Monoclinic WMo3SeS5Te2 from first principles

WMo3SeS5Te2 was derived from WMo3Se6Te2 (Pm; itself made from MoSe2 by substitution) by replacing 83.3% of the Se by S in an ordered pattern.

Method
The geometry is from PBE+D3(BJ) (VASP, 450 eV cutoff) under symmetry constraints. Single-point runs followed with G0W0@PBE (VASP).

Computing times, on virtual CPUs of a shared server
Method | k-points | One run
PBE+D3(BJ) (VASP) | 4×7×2 | not given
HSE06@PBE (GPAW) | 2×4×1 | 69 s on 2 CPUs
G0W0@PBE (VASP) | 2×3×1 | not given
One run is the wall time to compute the 12-atom cell from scratch, at fixed geometry with those k-points, plus any analysis of its bands, orbitals and charges, which differs between methods.

The G0W0@PBE gap is rough, as its k-mesh is coarse. Spin-orbit coupling is left out of the properties listed below, though the crystal holds Te and W. The formation energy's elemental references include the S8 molecule.

Structure
The crystal is monoclinic (Pm). Its primitive cell in fractional coordinates:
a, b, c = 5.583, 3.249, 12.872 Å; α, β, γ = 90°, 88.97°, 90°
Se 0.3118 0 0.8803
S 0.3258 0 0.6298
S 0.1843 0.5 0.134
S 0.8155 0.5 0.8658
S 0.6752 0 0.3672
S 0.822 0.5 0.6265
Mo 0.1501 0.5 0.7467
Mo 0.3471 0 0.2499
Mo 0.6556 0 0.7475
Te 0.1772 0.5 0.4031
Te 0.6872 0 0.098
W 0.8483 0.5 0.2512

Stability
At 0 K, the machine-learned potential SevenNet-l3i5+D3(BJ) finds no imaginary vibration in a supercell of 24 atoms. Its PBE+D3(BJ) energy of mixing from WMo3Se6Te2 and WMo3S6Te2 in the Pm structure is −6 meV/atom.

Properties
Method | Band gap (eV) | Formation energy (eV/atom) | Volume per atom (Å³)
PBE+D3(BJ) | 0.43 | −0.731 | 19.46
G0W0@PBE | 0.87 | n/a | n/a

In PBE+D3(BJ) the gap is indirect; the valence edge is mainly Mo d, Te p and W d; the conduction edge is mainly Mo d. Local-orbital optB88-vdW in the program CP2K disagrees on the volume per atom, giving 21.04 Å³. mBJ in the program VASP has no result, as it failed a test of convergence.